Relaxed structures: Pd3S

In Pd3S, one S atom in 8 was replaced by P or Br. All runs used one cell of 32 atoms, in which the atoms and the lattice relaxed.

P substituting for S in Pd3S (Cmcm), 1 in 8, relaxed in r2SCAN:
{"group": "Fmm2", "cell": {"a": 12.794, "b": 14.696, "c": 10.722}, "sites": [["P", "4a", 0, 0, 0.7808], ["Pd", "8c", 0, 0.0946, 0.952], ["Pd", "8c", 0, 0.0967, 0.4524], ["Pd", "8c", 0, 0.1513, 0.7077], ["Pd", "8c", 0, 0.1528, 0.2008], ["Pd", "8d", 0.122, 0, 0.6261], ["Pd", "8d", 0.1262, 0, 0.1253], ["Pd", "16e", 0.1249, 0.2488, 0.3749], ["Pd", "16e", 0.2446, 0.0967, 0.7966], ["Pd", "16e", 0.2497, 0.1527, 0.047], ["S", "4a", 0, 0, 0.2792], ["S", "8b", 0.25, 0.25, 0.2206], ["S", "8c", 0, 0.2473, 0.5291], ["S", "8d", 0.249, 0, 0.969]]}

P substituting for S in Pd3S (Cmcm), 1 in 8, relaxed in PBEsol:
{"group": "Fmm2", "cell": {"a": 12.349, "b": 14.637, "c": 10.711}, "sites": [["P", "4a", 0, 0, 0.7835], ["Pd", "8c", 0, 0.0958, 0.9529], ["Pd", "8c", 0, 0.0971, 0.4528], ["Pd", "8c", 0, 0.1513, 0.7076], ["Pd", "8c", 0, 0.1524, 0.2012], ["Pd", "8d", 0.1224, 0, 0.6241], ["Pd", "8d", 0.1263, 0, 0.1259], ["Pd", "16e", 0.125, 0.2482, 0.375], ["Pd", "16e", 0.2431, 0.0971, 0.7964], ["Pd", "16e", 0.2491, 0.1522, 0.0467], ["S", "4a", 0, 0, 0.2822], ["S", "8b", 0.25, 0.25, 0.2179], ["S", "8c", 0, 0.2475, 0.5321], ["S", "8d", 0.2486, 0, 0.9664]]}

P substituting for S in Pd3S (Cmcm), 1 in 8, relaxed in HSE06:
{"group": "Fmm2", "cell": {"a": 12.75, "b": 14.671, "c": 10.698}, "sites": [["P", "4a", 0, 0, 0.7787], ["Pd", "8c", 0, 0.0947, 0.9485], ["Pd", "8c", 0, 0.0967, 0.4494], ["Pd", "8c", 0, 0.1512, 0.7049], ["Pd", "8c", 0, 0.1526, 0.1972], ["Pd", "8d", 0.1225, 0, 0.6258], ["Pd", "8d", 0.1259, 0, 0.1252], ["Pd", "16e", 0.1249, 0.2488, 0.375], ["Pd", "16e", 0.2444, 0.0968, 0.8001], ["Pd", "16e", 0.2495, 0.1525, 0.0504], ["S", "4a", 0, 0, 0.2776], ["S", "8b", 0.25, 0.25, 0.2223], ["S", "8c", 0, 0.2463, 0.5271], ["S", "8d", 0.2481, 0, 0.9705]]}

Br substituting for S in Pd3S (Cmcm), 1 in 8, relaxed in r2SCAN:
{"group": "Fmm2", "cell": {"a": 12.697, "b": 14.926, "c": 10.784}, "sites": [["Br", "4a", 0, 0, 0.7856], ["Pd", "8c", 0, 0.0968, 0.4537], ["Pd", "8c", 0, 0.1061, 0.9628], ["Pd", "8c", 0, 0.1526, 0.2076], ["Pd", "8c", 0, 0.1578, 0.6997], ["Pd", "8d", 0.1235, 0, 0.1244], ["Pd", "8d", 0.131, 0, 0.6138], ["Pd", "16e", 0.1259, 0.249, 0.3755], ["Pd", "16e", 0.2479, 0.1526, 0.0475], ["Pd", "16e", 0.2489, 0.0978, 0.2971], ["S", "4a", 0, 0, 0.2797], ["S", "8b", 0.25, 0.25, 0.2192], ["S", "8c", 0, 0.2477, 0.5299], ["S", "8d", 0.2448, 0, 0.966]]}

Br substituting for S in Pd3S (Cmcm), 1 in 8, relaxed in PBEsol:
{"group": "Fmm2", "cell": {"a": 12.246, "b": 14.863, "c": 10.761}, "sites": [["Br", "4a", 0, 0, 0.7891], ["Pd", "8c", 0, 0.0974, 0.4535], ["Pd", "8c", 0, 0.1063, 0.9635], ["Pd", "8c", 0, 0.1525, 0.2075], ["Pd", "8c", 0, 0.1563, 0.7], ["Pd", "8d", 0.1234, 0, 0.1244], ["Pd", "8d", 0.1301, 0, 0.6154], ["Pd", "16e", 0.1259, 0.2495, 0.3752], ["Pd", "16e", 0.2485, 0.1521, 0.047], ["Pd", "16e", 0.2486, 0.0982, 0.2965], ["S", "4a", 0, 0, 0.2825], ["S", "8b", 0.25, 0.25, 0.2162], ["S", "8c", 0, 0.2478, 0.5326], ["S", "8d", 0.2454, 0, 0.9638]]}

Br substituting for S in Pd3S (Cmcm), 1 in 8, relaxed in HSE06:
{"group": "Fmm2", "cell": {"a": 12.628, "b": 14.954, "c": 10.738}, "sites": [["Br", "4a", 0, 0, 0.7822], ["Pd", "8c", 0, 0.0971, 0.4495], ["Pd", "8c", 0, 0.1057, 0.9572], ["Pd", "8c", 0, 0.1527, 0.203], ["Pd", "8c", 0, 0.157, 0.6949], ["Pd", "8d", 0.1232, 0, 0.1254], ["Pd", "8d", 0.1311, 0, 0.6137], ["Pd", "16e", 0.1257, 0.2488, 0.3756], ["Pd", "16e", 0.2472, 0.1525, 0.0517], ["Pd", "16e", 0.2493, 0.0981, 0.3016], ["S", "4a", 0, 0, 0.2793], ["S", "8b", 0.25, 0.25, 0.221], ["S", "8c", 0, 0.2493, 0.529], ["S", "8d", 0.2445, 0, 0.9679]]}
